Crystal record: SrCaAg2Ga2 (P-3m1)

SrCaAg2Ga2 was built from SrCaAu2Ga2 (P-3m1) by replacing Au by Ag.

Method
Our DFT code relaxed the cell in r2SCAN, with our DFT code's soft PAW datasets, plane waves to 500 eV, Gaussian smearing of 0.1 eV. A copy was also relaxed with the hybrid HSE06 (our DFT code), PBEsol (our DFT code) and the hybrid HSE12s+SOC (our DFT code).

Computing times, on virtual CPUs of a shared AMD EPYC server
Method | k-points | One run
r2SCAN (our DFT code) | 9×9×5 | 50 s on 1 CPU
r2SCAN (VASP) | 9×9×5 | not given
PBEsol (our DFT code) | 9×9×5 | 29 s on 1 CPU
r2SCAN+SOC (our DFT code) | 9×9×5 | 63 s on 2 CPUs
HSE06 (our DFT code) | 7×7×4 | 49 s on 4 CPUs
HSE12s+SOC (our DFT code) | 7×7×4 | 4 min on 12 CPUs
One run is the wall time to compute the 6-atom cell from scratch, at fixed geometry with those k-points, plus any analysis of its bands, orbitals and charges, which differs between methods.

HSE06 tends to make a metal's bands too wide and its moments too large, so a GGA is often nearer to measurement. HSE12s+SOC tends to make a metal's bands too wide and its moments too large, so a GGA is often nearer to measurement. HSE12s is a refit of the screened hybrid HSE06, with more exact exchange of half the range. The density of states is a broadened average over interpolated bands, and can be 20% or more from the value at the Fermi level itself.

Properties
Formation energy (eV/atom): r2SCAN gives −0.394, HSE06 gives −0.353, PBEsol gives −0.385
Volume per atom (Å³): r2SCAN gives 23.92, HSE06 gives 24.47, PBEsol gives 23.06, HSE12s+SOC gives 24.69
Bulk modulus (GPa): HSE06 gives 44, PBEsol gives 49
Density of states at E_F (states/eV per atom): r2SCAN gives 0.62, HSE06 gives 0.50, PBEsol gives 0.65, HSE12s+SOC gives 0.54
Shear modulus (GPa): PBEsol gives 23
Debye temperature from elasticity (K): PBEsol gives 231

It has no band gap in r2SCAN. It has none in HSE06 or HSE12s+SOC either.

Stability
At 0 K, r2SCAN finds no imaginary vibration at the zone centre, though the machine-learned potential MACE-MPA-0 finds it unstable, with imaginary vibration in a supercell of 48 atoms (down to 29i cm⁻¹).

Structure
data_SrCaAg2Ga2
_symmetry_space_group_name_H-M 'P-3m1'
_symmetry_Int_Tables_number 164
_cell_length_a 4.646
_cell_length_b 4.646
_cell_length_c 7.679
_cell_angle_alpha 90
_cell_angle_beta 90
_cell_angle_gamma 120
loop_
_atom_site_label
_atom_site_fract_x
_atom_site_fract_y
_atom_site_fract_z
Ca1 0 0 0.5
Ga1 0.6667 0.3333 0.2858
Sr1 0 0 0
Ag1 0.3333 0.6667 0.2873